Trigonal Bi5PSe3Te3 from first principles

Bi5PSe3Te3 was modelled from Bi5SbSe3Te3 (P3m1; itself made from BiTe by substitution) by replacing Sb by P.

Our DFT code relaxed the cell in rVV10, with our DFT code's soft PAW datasets, plane waves to 420 eV, Gaussian smearing of 0.02 eV.

Computing times, on virtual CPUs of a shared Intel Xeon (Granite Rapids) server
Method | k-points | One run
rVV10 (our DFT code) | 7×7×1 | 2.4 min on 1 CPU
HSE06 (VASP) | 4×4×1 | not given
One run is the wall time to compute the 12-atom cell from scratch, at fixed geometry with those k-points, plus any analysis of its bands, orbitals and charges, which differs between methods.

The formation energy's elemental references include orthorhombic P. The geometry comes from the rVV10 functional, which tends to make lattice constants too large, by up to about 3%.

Property | rVV10
Formation energy (eV/atom) | −0.231
Volume per atom (Å³) | 31.79
Bulk modulus (GPa) | 39
Shear modulus (GPa) | 22
Highest TO phonon at Γ (cm⁻¹) | 236

The tight-binding model GFN1-xTB disagrees on the volume per atom, giving 26.81 Å³.

At 0 K, rVV10 finds no imaginary vibration at the zone centre.

data_Bi5PSe3Te3
_symmetry_space_group_name_H-M 'P3m1'
_symmetry_Int_Tables_number 156
_cell_length_a 4.319
_cell_length_b 4.319
_cell_length_c 23.616
_cell_angle_alpha 90
_cell_angle_beta 90
_cell_angle_gamma 120
loop_
_atom_site_label
_atom_site_fract_x
_atom_site_fract_y
_atom_site_fract_z
Se1 0.6667 0.3333 0.9389
Se2 0.6667 0.3333 0.2093
Se3 0.3333 0.6667 0.7939
P1 0.3333 0.6667 0.5348
Te1 0.3333 0.6667 0.0491
Te2 0 0 0.6343
Te3 0 0 0.3655
Bi1 0.3333 0.6667 0.287
Bi2 0.6667 0.3333 0.7106
Bi3 0 0 0.8727
Bi4 0 0 0.1251
Bi5 0.6667 0.3333 0.4787